Crystal record: TiCrMnAl (F-43m)

The starting structure is a calculated one from the Open Quantum Materials Database.

The geometry is from r2SCAN (our DFT code, 500 eV cutoff) under symmetry constraints. Single-point runs followed with optB86b-vdW+SOC (VASP). Values from PBEsol (our DFT code) follow a separate relaxation.

Computing times, on virtual CPUs of a shared AMD EPYC server
Method | k-points | One run
r2SCAN (our DFT code) | 11×11×11 | 47 s on 1 CPU
r2SCAN (VASP) | 11×11×11 | not given
PBEsol (our DFT code) | 11×11×11 | 23 s on 1 CPU
optB86b-vdW+SOC (VASP) | 11×11×11 | not given
rMS-RPBEl (VASP) | 11×11×11 | not given
r2SCAN+rVV10 (VASP) | 11×11×11 | not given
HSE06 (VASP) | 10×10×10 | not given
PBEsol+DMFT (w2dynamics) | 10×10×10 | not given
One run is the wall time to compute the 4-atom cell from scratch, at fixed geometry with those k-points, plus any analysis of its bands, orbitals and charges, which differs between methods. HSE06 (VASP) takes its exact exchange from every second k-point along each axis. DMFT's k-points and times are for primitive cells, which can have fewer atoms, and one run covers its bands and all the iterations of its loop.

r2SCAN tends to overstate a metal's moments. The formation energy's elemental references include antiferromagnetic fcc Mn. The density of states is a broadened average over interpolated bands, and can be 20% or more from the value at the Fermi level itself. Bulk TiCrMnAl was computed with parallel spins. At its relaxed geometry under PBEsol, the lower of two antiparallel starts ends about 30 meV per magnetic atom higher, and no other order was tried. That test may not hold for r2SCAN, which finds much larger moments.

The crystal is cubic, F-43m (No. 216), with a = 6.050 Å. Its sites are Al 4b (0, 0, 1/2); Ti 4a (0, 0, 0); Cr 4c (1/4, 1/4, 1/4); Mn 4d (1/4, 1/4, 3/4).

Property | Method and value
Formation energy (eV/atom) | PBEsol gives −0.145
Spin moment per atom (μB) | PBEsol gives 0.93, optB86b-vdW+SOC gives 0.96
Volume per atom (Å³) | PBEsol gives 13.22
Bulk modulus (GPa) | PBEsol gives 151
Density of states at E_F (states/eV per atom) | PBEsol gives 1.16, optB86b-vdW+SOC gives 1.07
Shear modulus (GPa) | PBEsol gives 84

The hybrid HSE06 in our DFT code has no result, as its electronic state failed the program's own checks. The hybrid HISS in our DFT code has no result, as its electronic state failed the program's own checks. Dynamical mean-field theory (PBEsol+DMFT in w2dynamics; U = 4.5 eV and J = 0.7 eV on Cr d; U = 6 eV and J = 0.76 eV on Mn d) describes the paramagnet at 600 K. Such results depend on U and J. The paramagnet is a bad metal, in which d electrons of Cr scatter too strongly to form quasiparticles, so it has no mass enhancement. It has unscreened d moments of up to 2.3 μB.

At 0 K, PBEsol finds no imaginary vibration at the zone centre.